Relaxed structures: V2SeS

In V2SeS, every S atom was replaced by P or Te. Each began in the structure of V2SeS, and the atoms and the lattice relaxed within its symmetry.

V2SeTe (P-6m2), spin-polarized, not the ground state, relaxed in PBEsol (VASP):
{"group": "P-6m2", "cell": {"a": 3.787, "c": 5.991}, "sites": [["Se", "1c", "1/3", "2/3", 0], ["Te", "1f", "2/3", "1/3", 0.5], ["V", "2g", 0, 0, 0.2228]]}
